Relaxed structures: VCrB7C

Biaxial strain was applied to VCrB7C in the (001) plane. Positive strain is tensile. Indices refer to the conventional cell of the ordered crystal (Pm). The atoms and the rest of the lattice relaxed, so that the only stress is the imposed one.

VCrB7C (Pm), +0.75% biaxial strain in the (001) plane, relaxed in PBEsol (ABINIT):
{"group": "Pm", "cell": {"a": 4.759, "b": 2.842, "c": 5.45, "beta": 90.6}, "sites": [["B", "1a", 0.1574, 0, 0.6375], ["B", "1a", 0.2156, 0, 0.3227], ["B", "1a", 0.8321, 0, 0.3682], ["B", "1b", 0.2845, 0.5, 0.8289], ["B", "1b", 0.3206, 0.5, 0.1438], ["B", "1b", 0.6805, 0.5, 0.8515], ["B", "1b", 0.7173, 0.5, 0.1719], ["C", "1a", 0.7849, 0, 0.6746], ["Cr", "1a", 0.0035, 0, 0.9989], ["V", "1b", 0.5038, 0.5, 0.502]]}

VCrB7C (Pm), +1.5% biaxial strain in the (001) plane, relaxed in PBEsol (ABINIT):
{"group": "Pm", "cell": {"a": 4.794, "b": 2.863, "c": 5.442, "beta": 90.62}, "sites": [["B", "1a", 0.1588, 0, 0.6385], ["B", "1a", 0.2156, 0, 0.323], ["B", "1a", 0.8313, 0, 0.3675], ["B", "1b", 0.2844, 0.5, 0.8291], ["B", "1b", 0.3192, 0.5, 0.1448], ["B", "1b", 0.6816, 0.5, 0.8507], ["B", "1b", 0.717, 0.5, 0.1716], ["C", "1a", 0.7852, 0, 0.6742], ["Cr", "1a", 0.0034, 0, 0.9989], ["V", "1b", 0.5037, 0.5, 0.5017]]}

VCrB7C (Pm), +2.25% biaxial strain in the (001) plane, relaxed in PBEsol (ABINIT):
{"group": "Pm", "cell": {"a": 4.83, "b": 2.884, "c": 5.434, "beta": 90.64}, "sites": [["B", "1a", 0.1602, 0, 0.6395], ["B", "1a", 0.2157, 0, 0.3232], ["B", "1a", 0.8305, 0, 0.3669], ["B", "1b", 0.2842, 0.5, 0.8291], ["B", "1b", 0.3177, 0.5, 0.1457], ["B", "1b", 0.6827, 0.5, 0.85], ["B", "1b", 0.7169, 0.5, 0.1715], ["C", "1a", 0.7852, 0, 0.6738], ["Cr", "1a", 0.0032, 0, 0.9989], ["V", "1b", 0.5036, 0.5, 0.5014]]}

VCrB7C (Pm), +2.25% biaxial strain in the (001) plane, other dimensions held, relaxed in PBEsol (ABINIT):
{"group": "Pm", "cell": {"a": 4.83, "b": 2.884, "c": 5.458, "beta": 90.59}, "sites": [["B", "1a", 0.1603, 0, 0.6398], ["B", "1a", 0.215, 0, 0.3235], ["B", "1a", 0.8298, 0, 0.3666], ["B", "1b", 0.2852, 0.5, 0.8297], ["B", "1b", 0.3173, 0.5, 0.146], ["B", "1b", 0.6832, 0.5, 0.8494], ["B", "1b", 0.7161, 0.5, 0.171], ["C", "1a", 0.7861, 0, 0.6735], ["Cr", "1a", 0.0034, 0, 0.999], ["V", "1b", 0.5036, 0.5, 0.5015]]}
